Monoclinic PbCd2Te3 from first principles

PbCd2Te3 was derived from MgCd2Te3 (Cc) by replacing Mg by Pb. Relaxed with PBEsol (GPAW) in place of PBEsol (our DFT code), this cell has proportions that differ by 3%, so its geometry is uncertain.

How was it computed?
Structure relaxed by PBEsol in our DFT code. Also run on that structure: the hybrid HSE06 (VASP). Relaxed separately: the hybrid HISS+SOC (our DFT code) and the machine-learned potential PET-OMat-S.

Computing times, on virtual CPUs of a shared AMD EPYC server
Method | k-points | One run
PBEsol (our DFT code) | 4×4×3 | 93 s on 1 CPU
r2SCAN (our DFT code) | 4×4×3 | 53 s on 2 CPUs
mTASK (VASP) | 4×4×3 | not given
HSE06 (VASP) | 2×2×2 | not given
HISS+SOC (our DFT code) | 3×3×3 | 6.1 min on 16 CPUs
PET-OMat-S | n/a | under 1 s on 1 CPU
One run is the wall time to compute the 12-atom cell from scratch, at fixed geometry with those k-points, plus any analysis of its bands, orbitals and charges, which differs between methods. Semilocal runs correct the energies, forces and stresses of HISS+SOC (our DFT code) for a coarse k-mesh, and a single run's time leaves them out.

HISS is a doubly range-separated hybrid on PBE, with exact exchange only at middle range.

Where are the atoms?
{"space_group": "Cc (No. 9)", "abc_angstrom": [7.752, 15.564, 7.687], "angles": [90, 107.76, 90], "sites": [["Pb", "4a", 0.4816, 0.5882, 0.0279], ["Cd", "4a", 0.4945, 0.2387, 0.9978], ["Cd", "4a", 0.0066, 0.4216, 0.0006], ["Te", "4a", 0.3936, 0.0796, 0.1166], ["Te", "4a", 0.3699, 0.2279, 0.6164], ["Te", "4a", 0.3829, 0.3953, 0.1166]]}

Cd has 4 Te at 2.80 to 2.84 Å.

What is known of its stability?
At 0 K, PBEsol finds a vibration that is very soft or unstable.

What does the calculation predict?
Property | PBEsol | HSE06 | HISS+SOC | PET-OMat-S
Band gap (eV) | 1.25 | 1.90 | 1.67 | n/a
Formation energy (eV/atom) | −0.270 | n/a | n/a | −0.372
Volume per atom (Å³) | 36.80 | n/a | 37.89 | 40.13
Bulk modulus (GPa) | 20 | n/a | n/a | 28
Harmonic-mean electron mass (m_e) | 0.408 | n/a | 0.679 | n/a
Harmonic-mean hole mass (m_e) | 0.68 | n/a | 0.58 | n/a

In PBEsol the gap is indirect; the valence edge is mainly Te p. mTASK in the program VASP disagrees on the band gap, giving 2.41 eV. Local-orbital LDA in the program CP2K has no result, as its relaxation didn't settle in 14 steps.